Relaxed structures: In2GaAlO6

The amount of Mg in In2GaAlO6 was varied, by putting it in place of one In atom in cells of 30 and 20 atoms. In each cell the atoms and the lattice relaxed.

Mg substituting for In in In2GaAlO6 (P-6m2), 16.7% Mg, spin-polarized, relaxed in PBEsol (VASP):
{"group": "P31m", "cell": {"a": 5.68, "c": 11.922}, "sites": [["Al", "3c", 0, 0.3339, 0.997], ["Ga", "3c", 0, 0.667, 0.5046], ["In", "1a", 0, 0, 0.2495], ["In", "2b", "1/3", "2/3", 0.2462], ["In", "2b", "1/3", "2/3", 0.753], ["Mg", "1a", 0, 0, 0.755], ["O", "1a", 0, 0, 0.0002], ["O", "1a", 0, 0, 0.4939], ["O", "2b", "1/3", "2/3", 0.0002], ["O", "2b", "1/3", "2/3", 0.4995], ["O", "3c", 0, 0.3277, 0.8433], ["O", "3c", 0, 0.3313, 0.1546], ["O", "3c", 0, 0.6644, 0.3355], ["O", "3c", 0, 0.6753, 0.6662]]}

Mg substituting for In in In2GaAlO6 (P-6m2), 25% Mg, spin-polarized, relaxed in PBEsol (VASP):
20
Lattice="1.6401 2.8407 0 -3.2802 0 0 0 0 23.7676" pbc="T T T"
O 0 0 0.063
Al 0 1.894 0.124
O 0 1.894 1.92
Mg 0 0 2.917
O -1.64 0.947 3.906
Ga -1.64 0.947 5.804
O 0 0 5.9
O -1.64 0.947 7.816
In 0 0 8.875
O 0 1.894 9.975
Al 0 1.894 11.842
O 0 0 11.863
O 0 1.894 13.73
In 0 0 14.797
O -1.64 0.947 15.889
O 0 0 17.877
Ga -1.64 0.947 17.854
O -1.64 0.947 19.843
In 0 0 20.912
O 0 1.894 22.002
